Relaxed structures: In3NP2

In In3NP2, one P atom in 10 was replaced by Si, S or Se. All runs used one cell of 30 atoms, in which the atoms and the lattice relaxed.

In3NP2 (Imm2), relaxed in HSE06:
{"group": "Imm2", "cell": {"a": 3.952, "b": 11.918, "c": 5.537}, "sites": [["In", "2a", 0, 0, 0.9533], ["In", "4d", 0, 0.3517, 0.0255], ["N", "2b", 0, 0.5, 0.2525], ["P", "4d", 0, 0.1637, 0.2466]]}

Si substituting for P in In3NP2 (Imm2), 1 in 10, relaxed in r2SCAN:
30
Lattice="5.8493 -5.9985 2.8164 -5.8485 -6.0022 -2.8262 7.7963 -0.005 -5.6383" pbc="T T T"
N 1.973 -5.983 -7.022
In 0.008 -5.997 -5.904
In 3.913 -5.992 -5.894
In 7.807 -10.222 -5.492
In 7.765 -1.765 -5.434
P -0.01 -7.97 -4.272
P 3.904 -7.966 -4.268
P 7.835 -7.97 -4.264
P -0.015 -4.039 -4.288
P 7.82 -4.04 -4.265
P 3.888 -4.031 -4.248
In -1.967 -7.809 -2.66
In 1.945 -7.782 -2.66
In 5.86 -7.778 -2.665
In -1.954 -4.251 -2.65
In 1.916 -4.213 -2.671
In 5.86 -4.215 -2.679
In 9.761 -4.225 -2.653
In 9.784 -7.765 -2.617
P 1.953 -10.047 -1.462
N -1.952 -6.044 -1.409
N 1.919 -5.987 -1.433
N 5.863 -5.989 -1.438
N 9.739 -5.986 -1.375
P 1.915 -1.964 -1.447
In -0.004 -6.001 -0.274
In 3.893 -6.023 -0.29
In 7.779 -5.992 -0.272
Si 3.906 -7.993 1.329
P 3.903 -4.048 1.368

Si substituting for P in In3NP2 (Imm2), 1 in 10, relaxed in PBEsol:
30
Lattice="5.8138 -5.9756 2.8068 -5.8126 -5.9788 -2.8164 7.7492 -0.0052 -5.6197" pbc="T T T"
N 1.962 -5.958 -6.995
In 0.008 -5.973 -5.881
In 3.89 -5.968 -5.872
In 7.76 -10.182 -5.472
In 7.716 -1.754 -5.415
P -0.009 -7.942 -4.26
P 3.88 -7.938 -4.257
P 7.792 -7.941 -4.25
P -0.018 -4.018 -4.275
P 7.775 -4.021 -4.258
P 3.864 -4.011 -4.238
In -1.957 -7.784 -2.651
In 1.934 -7.75 -2.65
In 5.825 -7.746 -2.658
In 1.903 -4.196 -2.662
In 5.827 -4.198 -2.672
In 9.728 -7.732 -2.607
In -1.942 -4.243 -2.64
In 9.702 -4.211 -2.644
P 1.943 -10.005 -1.458
N -1.939 -6.025 -1.401
N 1.908 -5.963 -1.426
N 5.826 -5.964 -1.432
N 9.68 -5.962 -1.366
P 1.901 -1.957 -1.444
In -0.003 -5.98 -0.27
In 3.869 -6 -0.291
In 7.731 -5.968 -0.268
Si 3.882 -7.967 1.319
P 3.88 -4.037 1.36

Si substituting for P in In3NP2 (Imm2), 1 in 10, relaxed in HSE06:
30
Lattice="5.8337 -5.9853 2.8117 -5.8335 -5.9896 -2.8214 7.7779 -0.0046 -5.6325" pbc="T T T"
N 1.968 -5.969 -7.014
In 0.008 -5.982 -5.892
In 3.905 -5.978 -5.886
In 7.789 -10.2 -5.487
In 7.744 -1.759 -5.421
P -0.012 -7.953 -4.265
P 7.825 -7.953 -4.258
P 3.895 -7.948 -4.262
P -0.012 -4.027 -4.283
P 7.798 -4.032 -4.261
P 3.879 -4.02 -4.243
In -1.966 -7.793 -2.659
In 1.94 -7.763 -2.659
In 5.849 -7.757 -2.667
In -1.948 -4.25 -2.652
In 1.912 -4.205 -2.668
In 5.845 -4.205 -2.676
In 9.735 -4.216 -2.652
In 9.765 -7.746 -2.609
P 1.947 -10.024 -1.46
N -1.947 -6.034 -1.408
N 1.914 -5.975 -1.434
N 5.85 -5.975 -1.441
N 9.715 -5.971 -1.376
P 1.902 -1.961 -1.447
In -0.003 -5.99 -0.273
In 3.884 -6.006 -0.29
In 7.758 -5.977 -0.27
Si 3.896 -7.981 1.319
P 3.891 -4.038 1.368

S substituting for P in In3NP2 (Imm2), 1 in 10, relaxed in r2SCAN:
30
Lattice="5.9472 -5.9711 2.7913 -5.9491 -5.9722 -2.7895 7.9313 0.0021 -5.5818" pbc="T T T"
N 1.963 -5.976 -6.961
In -0.007 -5.967 -5.856
In 3.965 -5.971 -5.871
In 7.931 -10.171 -5.42
In 7.976 -1.789 -5.374
P -0.013 -7.908 -4.19
P 3.976 -7.913 -4.209
P 7.955 -7.909 -4.216
P 0.016 -4.004 -4.203
P 3.98 -4.035 -4.202
P 7.911 -4.042 -4.205
In 1.99 -7.735 -2.656
In 5.96 -7.73 -2.654
In -1.98 -4.27 -2.707
In -1.998 -7.768 -2.629
In 9.861 -7.755 -2.584
In 1.987 -4.191 -2.638
In 5.95 -4.185 -2.619
In 9.901 -4.192 -2.638
P 1.971 -9.975 -1.408
N -1.986 -5.97 -1.383
N 1.995 -5.973 -1.381
N 5.945 -5.974 -1.37
N 9.922 -5.969 -1.383
P 1.962 -1.938 -1.415
In 0.005 -5.972 -0.305
In 7.929 -5.955 -0.28
In 3.967 -5.913 -0.334
S 3.963 -7.92 1.386
P 3.962 -4.047 1.398

S substituting for P in In3NP2 (Imm2), 1 in 10, relaxed in PBEsol:
30
Lattice="5.9171 -5.944 2.7808 -5.9184 -5.9444 -2.7788 7.8907 0.0018 -5.5605" pbc="T T T"
N 1.952 -5.949 -6.931
In -0.008 -5.94 -5.831
In 3.943 -5.945 -5.849
In 7.891 -10.126 -5.399
In 7.933 -1.782 -5.356
P -0.014 -7.873 -4.176
P 3.957 -7.878 -4.195
P 7.915 -7.874 -4.203
P 0.019 -3.984 -4.19
P 3.961 -4.019 -4.187
P 7.87 -4.025 -4.189
In -1.969 -4.246 -2.697
In -1.989 -7.729 -2.62
In 1.98 -7.698 -2.648
In 5.932 -7.694 -2.644
In 9.814 -7.72 -2.576
In 1.979 -4.173 -2.628
In 5.919 -4.168 -2.607
In 9.849 -4.174 -2.628
P 1.96 -9.927 -1.406
N -1.976 -5.94 -1.374
N 1.985 -5.947 -1.371
N 5.916 -5.949 -1.359
N 9.872 -5.942 -1.375
P 1.952 -1.931 -1.413
In 0.004 -5.944 -0.304
In 3.948 -5.886 -0.326
In 7.891 -5.928 -0.278
S 3.943 -7.885 1.377
P 3.941 -4.023 1.393

S substituting for P in In3NP2 (Imm2), 1 in 10, relaxed in HSE06:
30
Lattice="5.9339 -5.9621 2.7895 -5.9338 -5.961 -2.7874 7.9118 0.0009 -5.5767" pbc="T T T"
N 1.957 -5.967 -6.958
In 3.956 -5.962 -5.864
In -0.008 -5.958 -5.849
In 7.912 -10.158 -5.413
In 7.956 -1.786 -5.369
P -0.013 -7.898 -4.186
P 3.966 -7.903 -4.205
P 7.937 -7.899 -4.21
P 0.016 -3.994 -4.199
P 3.97 -4.026 -4.198
P 7.894 -4.035 -4.2
In 1.986 -7.721 -2.653
In 5.946 -7.716 -2.651
In -1.974 -4.264 -2.704
In -1.992 -7.752 -2.626
In 9.84 -7.741 -2.582
In 1.983 -4.186 -2.636
In 5.936 -4.18 -2.618
In 9.877 -4.188 -2.634
P 1.967 -9.957 -1.405
N -1.979 -5.959 -1.385
N 1.996 -5.963 -1.381
N 5.932 -5.964 -1.371
N 9.899 -5.962 -1.384
P 1.956 -1.938 -1.414
In 0.007 -5.962 -0.304
In 3.96 -5.902 -0.331
In 7.909 -5.947 -0.276
S 3.955 -7.909 1.385
P 3.953 -4.038 1.399

Se substituting for P in In3NP2 (Imm2), 1 in 10, relaxed in r2SCAN:
30
Lattice="5.9651 -5.9872 2.7977 -5.9661 -5.9876 -2.7964 7.9547 0.0013 -5.5954" pbc="T T T"
N 1.99 -5.985 -6.965
In 0.001 -5.989 -5.877
In 3.992 -5.979 -5.876
In 7.958 -10.199 -5.425
In 8.063 -1.794 -5.347
P -0.004 -7.926 -4.201
P 3.979 -7.934 -4.222
P 7.959 -7.93 -4.222
P 7.953 -4.062 -4.209
P 0.016 -4.017 -4.236
P 3.986 -4.049 -4.197
In -1.985 -4.349 -2.761
In 1.997 -7.751 -2.662
In 5.959 -7.743 -2.665
In 1.975 -4.198 -2.652
In -1.99 -7.807 -2.633
In 5.979 -4.182 -2.638
In 9.935 -4.212 -2.633
In 9.832 -7.773 -2.547
P 1.965 -10.002 -1.418
N -1.986 -6.007 -1.389
N 1.988 -5.979 -1.396
N 5.962 -5.976 -1.392
N 9.94 -5.979 -1.365
P 1.988 -1.944 -1.42
In 3.974 -5.875 -0.375
In 0.006 -5.99 -0.305
In 7.932 -5.966 -0.277
Se 3.975 -7.95 1.381
P 3.976 -4.057 1.411

Se substituting for P in In3NP2 (Imm2), 1 in 10, relaxed in PBEsol:
30
Lattice="5.9347 -5.9605 2.7874 -5.9351 -5.9603 -2.7859 7.9137 0.001 -5.5742" pbc="T T T"
N 1.979 -5.958 -6.934
In 0 -5.962 -5.853
In 3.971 -5.953 -5.854
In 7.918 -10.155 -5.403
In 8.02 -1.786 -5.329
P -0.005 -7.891 -4.186
P 3.96 -7.9 -4.209
P 7.918 -7.895 -4.209
P 0.019 -3.996 -4.224
P 3.966 -4.032 -4.181
P 7.912 -4.045 -4.195
In -1.975 -4.329 -2.752
In 1.988 -7.714 -2.654
In 5.93 -7.706 -2.656
In -1.981 -7.771 -2.623
In 1.966 -4.179 -2.643
In 5.949 -4.163 -2.626
In 9.883 -4.195 -2.623
In 9.782 -7.74 -2.538
P 1.953 -9.954 -1.416
N -1.976 -5.979 -1.38
N 1.978 -5.953 -1.387
N 9.889 -5.953 -1.355
N 5.933 -5.95 -1.382
P 1.978 -1.936 -1.418
In 3.955 -5.848 -0.369
In 0.006 -5.963 -0.304
In 7.893 -5.939 -0.274
Se 3.955 -7.917 1.373
P 3.956 -4.036 1.407

Se substituting for P in In3NP2 (Imm2), 1 in 10, relaxed in HSE06:
30
Lattice="5.9514 -5.9785 2.796 -5.9513 -5.9777 -2.7944 7.9347 0.0007 -5.5895" pbc="T T T"
N 1.985 -5.976 -6.962
In 0 -5.98 -5.87
In 3.983 -5.97 -5.869
In 7.939 -10.187 -5.418
In 8.041 -1.79 -5.342
P -0.004 -7.917 -4.197
P 3.97 -7.925 -4.217
P 7.939 -7.921 -4.215
P 7.934 -4.053 -4.204
P 0.016 -4.008 -4.231
P 3.975 -4.039 -4.192
In -1.981 -4.343 -2.758
In 1.993 -7.737 -2.659
In 5.945 -7.729 -2.661
In 1.97 -4.193 -2.65
In -1.985 -7.792 -2.631
In 5.965 -4.177 -2.636
In 9.911 -4.208 -2.629
In 9.81 -7.76 -2.545
P 1.96 -9.984 -1.415
N -1.979 -5.997 -1.392
N 1.987 -5.969 -1.397
N 5.947 -5.966 -1.392
N 9.916 -5.972 -1.366
P 1.982 -1.943 -1.418
In 3.966 -5.866 -0.372
In 0.008 -5.981 -0.303
In 7.912 -5.956 -0.273
Se 3.967 -7.942 1.38
P 3.966 -4.048 1.411
